Relaxed structures: Pb3Sn2Se5

The outermost plane of Sn on both faces of a (010) film of Pb3Sn2Se5 was replaced by Mg, Zn or Ge. The film has 30 atoms in its cell. They relaxed, at the in-plane lattice that an earlier step gave it.

A (010) film of Pb3Sn2Se5, about 9 Å thick ({100} on the underlying cubic axes), relaxed in PBEsol:
30
Lattice="21.3701 0 0 0 4.2677 0 0 0 19.0434" pbc="T T F"
Se 0 0 6.533
Se 8.497 0 6.541
Se 12.873 0 6.541
Se 4.345 0 6.615
Se 17.025 0 6.615
Pb 2.168 2.134 6.591
Pb 10.685 2.134 6.597
Pb 19.202 2.134 6.591
Sn 6.415 2.134 6.651
Sn 14.955 2.134 6.651
Pb 0 0 9.522
Sn 4.265 0 9.522
Pb 8.525 0 9.522
Pb 12.845 0 9.522
Sn 17.105 0 9.522
Se 2.179 2.134 9.522
Se 6.354 2.134 9.522
Se 10.685 2.134 9.522
Se 15.016 2.134 9.522
Se 19.191 2.134 9.522
Se 4.345 0 12.428
Se 17.025 0 12.428
Sn 6.415 2.134 12.392
Pb 10.685 2.134 12.447
Sn 14.955 2.134 12.392
Se 0 0 12.51
Se 8.497 0 12.502
Se 12.873 0 12.502
Pb 2.168 2.134 12.452
Pb 19.202 2.134 12.452

A (010) film of Pb3Sn2Se5, about 9 Å thick ({100} on the underlying cubic axes), relaxed in r2SCAN:
30
Lattice="21.3701 0 0 0 4.2677 0 0 0 19.0434" pbc="T T F"
Se 0 0 6.507
Se 8.498 0 6.523
Se 12.872 0 6.523
Pb 2.169 2.134 6.55
Pb 19.201 2.134 6.55
Se 4.345 0 6.602
Se 17.025 0 6.602
Sn 6.414 2.134 6.606
Pb 10.685 2.134 6.554
Sn 14.956 2.134 6.606
Pb 0 0 9.522
Sn 4.266 0 9.522
Pb 8.525 0 9.522
Pb 12.845 0 9.522
Sn 17.104 0 9.522
Se 2.179 2.134 9.522
Se 6.354 2.134 9.522
Se 10.685 2.134 9.522
Se 15.016 2.134 9.522
Se 19.191 2.134 9.522
Se 4.345 0 12.441
Se 17.025 0 12.441
Sn 6.414 2.134 12.437
Sn 14.956 2.134 12.437
Se 0 0 12.536
Se 8.498 0 12.52
Se 12.872 0 12.52
Pb 2.169 2.134 12.493
Pb 10.685 2.134 12.489
Pb 19.201 2.134 12.493

A (010) film of Pb3Sn2Se5, about 9 Å thick ({100} on the underlying cubic axes), with Mg for the outermost Sn, relaxed in PBEsol:
30
Lattice="21.3701 0 0 0 4.2677 0 0 0 18.9767" pbc="T T F"
Se 0 0 6.476
Se 4.589 0 6.537
Se 8.35 0 6.475
Se 13.02 0 6.475
Se 16.781 0 6.537
Pb 2.244 2.134 6.578
Pb 10.685 2.134 6.561
Pb 19.126 2.134 6.578
Mg 6.463 2.134 6.811
Mg 14.907 2.134 6.811
Pb 0 0 9.488
Sn 4.372 0 9.488
Pb 8.496 0 9.488
Pb 12.874 0 9.488
Sn 16.998 0 9.488
Se 2.209 2.134 9.488
Se 6.368 2.134 9.488
Se 10.685 2.134 9.488
Se 15.002 2.134 9.488
Se 19.161 2.134 9.488
Mg 6.463 2.134 12.166
Mg 14.907 2.134 12.166
Se 4.589 0 12.44
Se 16.781 0 12.44
Pb 2.244 2.134 12.399
Pb 10.685 2.134 12.416
Pb 19.126 2.134 12.399
Se 0 0 12.501
Se 8.35 0 12.502
Se 13.02 0 12.502

A (010) film of Pb3Sn2Se5, about 9 Å thick ({100} on the underlying cubic axes), with Mg for the outermost Sn, relaxed in r2SCAN:
30
Lattice="21.3701 0 0 0 4.2677 0 0 0 18.9767" pbc="T T F"
Se 0 0 6.449
Se 4.608 0 6.512
Se 8.341 0 6.452
Se 13.03 0 6.452
Se 16.762 0 6.512
Pb 2.25 2.134 6.544
Pb 10.685 2.134 6.522
Pb 19.12 2.134 6.544
Mg 6.46 2.134 6.793
Mg 14.91 2.134 6.793
Pb 0 0 9.488
Sn 4.377 0 9.488
Pb 8.502 0 9.488
Pb 12.868 0 9.488
Sn 16.993 0 9.488
Se 2.206 2.134 9.488
Se 6.372 2.134 9.488
Se 10.685 2.134 9.488
Se 14.998 2.134 9.488
Se 19.164 2.134 9.488
Mg 6.46 2.134 12.184
Mg 14.91 2.134 12.184
Pb 2.25 2.134 12.433
Pb 19.12 2.134 12.433
Se 0 0 12.528
Se 4.608 0 12.465
Se 8.341 0 12.525
Se 13.03 0 12.525
Se 16.762 0 12.465
Pb 10.685 2.134 12.455

A (010) film of Pb3Sn2Se5, about 9 Å thick ({100} on the underlying cubic axes), with Zn for the outermost Sn, relaxed in PBEsol:
30
Lattice="21.3701 0 0 0 4.2677 0 0 0 18.9767" pbc="T T F"
Se 0 0 6.475
Se 8.284 0 6.499
Se 13.086 0 6.499
Se 4.694 0 6.566
Se 16.676 0 6.566
Pb 2.281 2.134 6.589
Pb 10.685 2.134 6.573
Pb 19.089 2.134 6.589
Zn 6.486 2.134 6.906
Zn 14.884 2.134 6.906
Pb 0 0 9.488
Sn 4.402 0 9.488
Pb 8.489 0 9.488
Pb 12.881 0 9.488
Sn 16.968 0 9.488
Se 2.221 2.134 9.488
Se 6.373 2.134 9.488
Se 10.685 2.134 9.488
Se 14.997 2.134 9.488
Se 19.149 2.134 9.488
Zn 6.486 2.134 12.071
Zn 14.884 2.134 12.071
Se 4.694 0 12.411
Se 16.676 0 12.411
Pb 2.281 2.134 12.388
Pb 10.685 2.134 12.403
Pb 19.089 2.134 12.388
Se 0 0 12.502
Se 8.284 0 12.478
Se 13.086 0 12.478

A (010) film of Pb3Sn2Se5, about 9 Å thick ({100} on the underlying cubic axes), with Zn for the outermost Sn, relaxed in r2SCAN:
30
Lattice="21.3701 0 0 0 4.2677 0 0 0 18.9767" pbc="T T F"
Se 0 0 6.447
Se 4.695 0 6.537
Se 8.293 0 6.475
Se 13.077 0 6.475
Se 16.675 0 6.537
Pb 10.685 2.134 6.534
Pb 2.281 2.134 6.557
Pb 19.089 2.134 6.557
Zn 6.474 2.134 6.878
Zn 14.896 2.134 6.878
Pb 0 0 9.488
Sn 4.407 0 9.488
Pb 8.497 0 9.488
Pb 12.873 0 9.488
Sn 16.963 0 9.488
Se 2.216 2.134 9.488
Se 6.375 2.134 9.488
Se 10.685 2.134 9.488
Se 14.995 2.134 9.488
Se 19.155 2.134 9.488
Zn 6.474 2.134 12.098
Zn 14.896 2.134 12.098
Se 4.695 0 12.44
Se 16.675 0 12.44
Pb 2.281 2.134 12.42
Pb 10.685 2.134 12.443
Pb 19.089 2.134 12.42
Se 0 0 12.53
Se 8.293 0 12.502
Se 13.077 0 12.502

A (010) film of Pb3Sn2Se5, about 9 Å thick ({100} on the underlying cubic axes), with Ge for the outermost Sn, relaxed in PBEsol:
30
Lattice="21.3701 0 0 0 4.2677 0 0 0 18.9767" pbc="T T F"
Se 0 0 6.493
Se 8.399 0 6.526
Se 12.971 0 6.526
Se 4.515 0 6.598
Se 16.855 0 6.598
Pb 2.242 2.134 6.573
Pb 10.685 2.134 6.57
Pb 19.129 2.134 6.573
Ge 6.443 2.134 6.8
Ge 14.927 2.134 6.8
Pb 0 0 9.488
Sn 4.306 0 9.488
Pb 8.529 0 9.488
Pb 12.841 0 9.488
Sn 17.064 0 9.488
Se 2.194 2.134 9.488
Se 6.368 2.134 9.488
Se 10.685 2.134 9.488
Se 15.002 2.134 9.488
Se 19.176 2.134 9.488
Ge 6.443 2.134 12.176
Ge 14.927 2.134 12.176
Se 4.515 0 12.379
Se 16.855 0 12.379
Pb 2.242 2.134 12.403
Pb 10.685 2.134 12.406
Pb 19.129 2.134 12.403
Se 0 0 12.484
Se 8.399 0 12.451
Se 12.971 0 12.451

A (010) film of Pb3Sn2Se5, about 9 Å thick ({100} on the underlying cubic axes), with Ge for the outermost Sn, relaxed in r2SCAN:
30
Lattice="21.3701 0 0 0 4.2677 0 0 0 18.9767" pbc="T T F"
Se 0 0 6.467
Se 8.407 0 6.503
Se 12.963 0 6.503
Pb 2.239 2.134 6.533
Pb 10.685 2.134 6.525
Pb 19.131 2.134 6.533
Se 4.506 0 6.578
Se 16.864 0 6.578
Ge 6.44 2.134 6.775
Ge 14.93 2.134 6.775
Pb 0 0 9.488
Sn 4.305 0 9.488
Pb 8.533 0 9.488
Pb 12.837 0 9.488
Sn 17.066 0 9.488
Se 2.194 2.134 9.488
Se 6.368 2.134 9.488
Se 10.685 2.134 9.488
Se 15.002 2.134 9.488
Se 19.176 2.134 9.488
Ge 6.44 2.134 12.202
Ge 14.93 2.134 12.202
Se 4.506 0 12.399
Se 16.864 0 12.399
Pb 2.239 2.134 12.444
Pb 19.131 2.134 12.444
Se 0 0 12.51
Se 8.407 0 12.474
Se 12.963 0 12.474
Pb 10.685 2.134 12.452
